Relaxed structures: In3Ga3As2Sb4

In In3Ga3As2Sb4, one Ga atom in 6 (site 1 of 3) was replaced by B, Al or Ge. All runs used one cell of 24 atoms, in which the atoms and the lattice relaxed.

In3Ga3As2Sb4 (Pmm2), relaxed in r2SCAN+D3(BJ):
{"group": "Pmm2", "cell": {"a": 4.357, "b": 4.358, "c": 18.513}, "sites": [["As", "1b", 0, 0.5, 0.5775], ["As", "1c", 0.5, 0, 0.4148], ["Ga", "1a", 0, 0, 0.3449], ["Ga", "1a", 0, 0, 0.6476], ["Ga", "1d", 0.5, 0.5, 0.1822], ["In", "1a", 0, 0, 0.0075], ["In", "1d", 0.5, 0.5, 0.4961], ["In", "1d", 0.5, 0.5, 0.8217], ["Sb", "1b", 0, 0.5, 0.2636], ["Sb", "1b", 0, 0.5, 0.9147], ["Sb", "1c", 0.5, 0, 0.1011], ["Sb", "1c", 0.5, 0, 0.7284]]}

In3Ga3As2Sb4 (Pmm2), relaxed in HSE06:
{"group": "Pmm2", "cell": {"a": 4.371, "b": 4.38, "c": 18.606}, "sites": [["As", "1a", 0, 0, 0.5851], ["As", "1d", 0.5, 0.5, 0.4223], ["Ga", "1b", 0, 0.5, 0.3513], ["Ga", "1b", 0, 0.5, 0.6556], ["Ga", "1c", 0.5, 0, 0.8185], ["In", "1b", 0, 0.5, 0.9928], ["In", "1c", 0.5, 0, 0.1776], ["In", "1c", 0.5, 0, 0.5035], ["Sb", "1a", 0, 0, 0.2706], ["Sb", "1a", 0, 0, 0.9], ["Sb", "1d", 0.5, 0.5, 0.0854], ["Sb", "1d", 0.5, 0.5, 0.7371]]}

B substituting for Ga (site 1 of 3) in In3Ga3As2Sb4 (Pmm2), 1 in 6, relaxed in r2SCAN:
24
Lattice="-4.3183 4.3273 0 -4.3183 -4.3273 0 4.3183 0 18.4461" pbc="T T T"
In -4.318 0 0.274
In 0 0 0.274
Sb -2.159 -0.227 2.041
Sb -6.477 0.227 2.041
Ga -2.159 2.164 3.34
B -2.159 -2.164 3.382
Sb -4.127 -2.164 4.693
Sb -4.51 2.164 4.693
Ga -4.318 0 6.226
Ga 0 0 6.226
As -6.477 -0.05 7.546
As -2.159 0.05 7.546
In -2.159 -2.164 9.027
In -2.159 2.164 9.134
As -0.029 -2.164 10.62
As 0.029 2.164 10.62
Ga -4.318 0 11.941
Ga 0 0 11.941
Sb -2.159 0.049 13.471
Sb 2.159 -0.049 13.471
In -2.159 -2.164 15.136
In -2.159 2.164 15.308
Sb -0.076 -2.164 16.976
Sb 0.076 2.164 16.976

B substituting for Ga (site 1 of 3) in In3Ga3As2Sb4 (Pmm2), 1 in 6, relaxed in PBEsol:
24
Lattice="-4.3019 4.3117 0 -4.3019 -4.3117 0 4.3019 0 18.3297" pbc="T T T"
In -4.302 0 0.278
In 0 0 0.278
Sb -2.151 -0.238 2.033
Sb -6.453 0.238 2.033
Ga -2.151 2.156 3.313
B -2.151 -2.156 3.359
Sb -4.102 -2.156 4.653
Sb -4.502 2.156 4.653
Ga -4.302 0 6.18
Ga 0 0 6.18
As -6.453 -0.056 7.493
As -2.151 0.056 7.493
In -2.151 -2.156 8.956
In -2.151 2.156 9.085
As -0.037 -2.156 10.553
As 0.037 2.156 10.553
Ga -4.302 0 11.867
Ga 0 0 11.867
Sb 2.151 -0.068 13.393
Sb -2.151 0.068 13.393
In -2.151 -2.156 15.018
In -2.151 2.156 15.246
Sb -0.096 -2.156 16.875
Sb 0.096 2.156 16.875

B substituting for Ga (site 1 of 3) in In3Ga3As2Sb4 (Pmm2), 1 in 6, relaxed in r2SCAN+D3(BJ):
24
Lattice="-4.2973 4.3036 0 -4.2973 -4.3036 0 4.2973 0 18.3485" pbc="T T T"
In -4.297 0 0.274
In 0 0 0.274
Sb -2.149 -0.226 2.031
Sb -6.446 0.226 2.031
Ga -2.149 2.152 3.321
B -2.149 -2.152 3.369
Sb -4.11 -2.152 4.67
Sb -4.485 2.152 4.67
Ga -4.297 0 6.194
Ga 0 0 6.194
As -6.446 -0.052 7.505
As -2.149 0.052 7.505
In -2.149 -2.152 8.975
In -2.149 2.152 9.09
As -0.032 -2.152 10.563
As 0.032 2.152 10.563
Ga -4.297 0 11.876
Ga 0 0 11.876
Sb 2.149 -0.055 13.397
Sb -2.149 0.055 13.397
In -2.149 -2.152 15.047
In -2.149 2.152 15.236
Sb -0.081 -2.152 16.886
Sb 0.081 2.152 16.886

B substituting for Ga (site 1 of 3) in In3Ga3As2Sb4 (Pmm2), 1 in 6, relaxed in HSE06:
24
Lattice="-4.3215 4.3083 0 -4.3215 -4.3083 0 4.3215 0 18.4154" pbc="T T T"
In -4.321 0 0.276
In 0 0 0.276
Sb -2.161 -0.236 2.022
Sb -6.482 0.236 2.022
Ga -2.161 2.154 3.321
B -2.161 -2.154 3.372
Sb -4.125 -2.154 4.666
Sb -4.518 2.154 4.666
Ga -4.321 0 6.203
Ga 0 0 6.203
As -6.482 -0.05 7.53
As -2.161 0.05 7.53
In -2.161 -2.154 9.019
In -2.161 2.154 9.127
As -0.03 -2.154 10.605
As 0.03 2.154 10.605
Ga -4.321 0 11.943
Ga 0 0 11.943
Sb 2.161 -0.053 13.461
Sb -2.161 0.053 13.461
In -2.161 -2.154 15.124
In -2.161 2.154 15.304
Sb -0.078 -2.154 16.945
Sb 0.078 2.154 16.945

Al substituting for Ga (site 1 of 3) in In3Ga3As2Sb4 (Pmm2), 1 in 6, relaxed in r2SCAN:
24
Lattice="-4.3822 4.3829 0 -4.3822 -4.3829 0 4.3822 0 18.6116" pbc="T T T"
In -4.382 0 0.131
In 0 0 0.131
Sb -6.573 -0.01 1.87
Sb -2.191 0.01 1.87
Al -2.191 -2.191 3.378
Ga -2.191 2.191 3.392
Sb -4.386 -2.191 4.909
Sb -4.378 2.191 4.909
Ga -4.382 0 6.423
Ga 0 0 6.423
As -6.573 0.003 7.727
As -2.191 -0.003 7.727
In -2.191 -2.191 9.241
In -2.191 2.191 9.236
As 0.001 -2.191 10.751
As -0.001 2.191 10.751
Ga -4.382 0 12.058
Ga 0 0 12.058
Sb -2.191 -0.003 13.561
Sb 2.191 0.003 13.561
In -2.191 -2.191 15.297
In -2.191 2.191 15.288
Sb 0.004 -2.191 17.019
Sb -0.004 2.191 17.019

Al substituting for Ga (site 1 of 3) in In3Ga3As2Sb4 (Pmm2), 1 in 6, relaxed in PBEsol:
24
Lattice="-4.3651 4.3733 0 -4.3651 -4.3733 0 4.3651 0 18.5254" pbc="T T T"
In -4.365 0 0.126
In 0 0 0.126
Sb -6.548 -0.013 1.859
Sb -2.183 0.013 1.859
Al -2.183 -2.187 3.36
Ga -2.183 2.187 3.375
Sb -4.371 -2.187 4.89
Sb -4.36 2.187 4.89
Ga -4.365 0 6.397
Ga 0 0 6.397
As -6.548 0.003 7.693
As -2.183 -0.003 7.693
In -2.183 -2.187 9.199
In -2.183 2.187 9.192
As 0.002 -2.187 10.704
As -0.002 2.187 10.704
Ga -4.365 0 11.998
Ga 0 0 11.998
Sb -2.183 -0.004 13.501
Sb 2.183 0.004 13.501
In -2.183 -2.187 15.225
In -2.183 2.187 15.212
Sb 0.006 -2.187 16.941
Sb -0.006 2.187 16.941

Al substituting for Ga (site 1 of 3) in In3Ga3As2Sb4 (Pmm2), 1 in 6, relaxed in r2SCAN+D3(BJ):
24
Lattice="-4.3594 4.3605 0 -4.3594 -4.3605 0 4.3594 0 18.5156" pbc="T T T"
In -4.359 0 0.131
In 0 0 0.131
Sb -6.539 -0.011 1.863
Sb -2.18 0.011 1.863
Al -2.18 -2.18 3.362
Ga -2.18 2.18 3.377
Sb -4.364 -2.18 4.887
Sb -4.355 2.18 4.887
Ga -4.359 0 6.392
Ga 0 0 6.392
As -6.539 0.003 7.686
As -2.18 -0.003 7.686
In -2.18 -2.18 9.193
In -2.18 2.18 9.187
As 0.002 -2.18 10.695
As -0.002 2.18 10.695
Ga -4.359 0 11.992
Ga 0 0 11.992
Sb -2.18 -0.003 13.487
Sb 2.18 0.003 13.487
In -2.18 -2.18 15.217
In -2.18 2.18 15.206
Sb 0.005 -2.18 16.93
Sb -0.005 2.18 16.93

Al substituting for Ga (site 1 of 3) in In3Ga3As2Sb4 (Pmm2), 1 in 6, relaxed in HSE06:
24
Lattice="-4.3783 4.3787 0 -4.3783 -4.3787 0 4.3783 0 18.6455" pbc="T T T"
In -4.378 0 0.128
In 0 0 0.128
Sb -6.567 -0.007 1.863
Sb -2.189 0.007 1.863
Al -2.189 -2.189 3.376
Ga -2.189 2.189 3.387
Sb -4.381 -2.189 4.908
Sb -4.376 2.189 4.908
Ga -4.378 0 6.428
Ga 0 0 6.428
As -6.567 0.002 7.742
As -2.189 -0.002 7.742
In -2.189 -2.189 9.26
In -2.189 2.189 9.256
As 0.001 -2.189 10.774
As -0.001 2.189 10.774
Ga -4.378 0 12.09
Ga 0 0 12.09
Sb -2.189 -0.002 13.599
Sb 2.189 0.002 13.599
In -2.189 -2.189 15.331
In -2.189 2.189 15.324
Sb 0.003 -2.189 17.051
Sb -0.003 2.189 17.051

Ge substituting for Ga (site 1 of 3) in In3Ga3As2Sb4 (Pmm2), 1 in 6, relaxed in r2SCAN:
24
Lattice="-4.3976 4.4115 0 -4.3976 -4.4115 0 4.3976 0 18.6057" pbc="T T T"
In -4.398 0 0.109
In 0 0 0.109
Sb -6.596 -0.045 1.861
Sb -2.199 0.045 1.861
Ge -2.199 -2.206 3.366
Ga -2.199 2.206 3.407
Sb -4.408 -2.206 4.937
Sb -4.388 2.206 4.937
Ga -4.398 0 6.46
Ga 0 0 6.46
As -6.596 -0.006 7.728
As -2.199 0.006 7.728
In -2.199 -2.206 9.24
In -2.199 2.206 9.247
As -0.001 -2.206 10.748
As 0.001 2.206 10.748
Ga -4.398 0 12.04
Ga 0 0 12.04
Sb -2.199 -0.003 13.548
Sb 2.199 0.003 13.548
In -2.199 -2.206 15.273
In -2.199 2.206 15.257
Sb 0.006 -2.206 17.005
Sb -0.006 2.206 17.005

Ge substituting for Ga (site 1 of 3) in In3Ga3As2Sb4 (Pmm2), 1 in 6, relaxed in PBEsol:
24
Lattice="-4.3821 4.3962 0 -4.3821 -4.3962 0 4.3821 0 18.4949" pbc="T T T"
In -4.382 0 0.107
In 0 0 0.107
Sb -6.573 -0.043 1.847
Sb -2.191 0.043 1.847
Ge -2.191 -2.198 3.345
Ga -2.191 2.198 3.388
Sb -4.39 -2.198 4.909
Sb -4.374 2.198 4.909
Ga -4.382 0 6.423
Ga 0 0 6.423
As -6.573 -0.008 7.68
As -2.191 0.008 7.68
In -2.191 -2.198 9.183
In -2.191 2.198 9.195
As -0.003 -2.198 10.687
As 0.003 2.198 10.687
Ga -4.382 0 11.967
Ga 0 0 11.967
Sb -2.191 -0.003 13.468
Sb 2.191 0.003 13.468
In -2.191 -2.198 15.182
In -2.191 2.198 15.167
Sb 0.005 -2.198 16.903
Sb -0.005 2.198 16.903

Ge substituting for Ga (site 1 of 3) in In3Ga3As2Sb4 (Pmm2), 1 in 6, relaxed in r2SCAN+D3(BJ):
24
Lattice="-4.3775 4.3878 0 -4.3775 -4.3878 0 4.3775 0 18.4964" pbc="T T T"
In -4.378 0 0.111
In 0 0 0.111
Sb -6.566 -0.045 1.853
Sb -2.189 0.045 1.853
Ge -2.189 -2.194 3.35
Ga -2.189 2.194 3.393
Sb -4.388 -2.194 4.911
Sb -4.368 2.194 4.911
Ga -4.378 0 6.425
Ga 0 0 6.425
As -6.566 -0.005 7.68
As -2.189 0.005 7.68
In -2.189 -2.194 9.184
In -2.189 2.194 9.191
As -0.001 -2.194 10.684
As 0.001 2.194 10.684
Ga -4.378 0 11.965
Ga 0 0 11.965
Sb -2.189 -0.004 13.463
Sb 2.189 0.004 13.463
In -2.189 -2.194 15.183
In -2.189 2.194 15.165
Sb 0.007 -2.194 16.904
Sb -0.007 2.194 16.904

Ge substituting for Ga (site 1 of 3) in In3Ga3As2Sb4 (Pmm2), 1 in 6, relaxed in HSE06:
24
Lattice="-4.3915 4.4031 0 -4.3915 -4.4031 0 4.3915 0 18.651" pbc="T T T"
In -4.392 0 0.11
In 0 0 0.11
Sb -6.587 -0.056 1.856
Sb -2.196 0.056 1.856
Ge -2.196 -2.202 3.354
Ga -2.196 2.202 3.41
Sb -4.404 -2.202 4.933
Sb -4.379 2.202 4.933
Ga -4.392 0 6.462
Ga 0 0 6.462
As -6.587 0.003 7.741
As -2.196 -0.003 7.741
In -2.196 -2.202 9.273
In -2.196 2.202 9.257
As 0.008 -2.202 10.783
As -0.008 2.202 10.783
Ga -4.392 0 12.086
Ga 0 0 12.086
Sb -2.196 -0.013 13.599
Sb 2.196 0.013 13.599
In -2.196 -2.202 15.338
In -2.196 2.202 15.295
Sb 0.016 -2.202 17.05
Sb -0.016 2.202 17.05
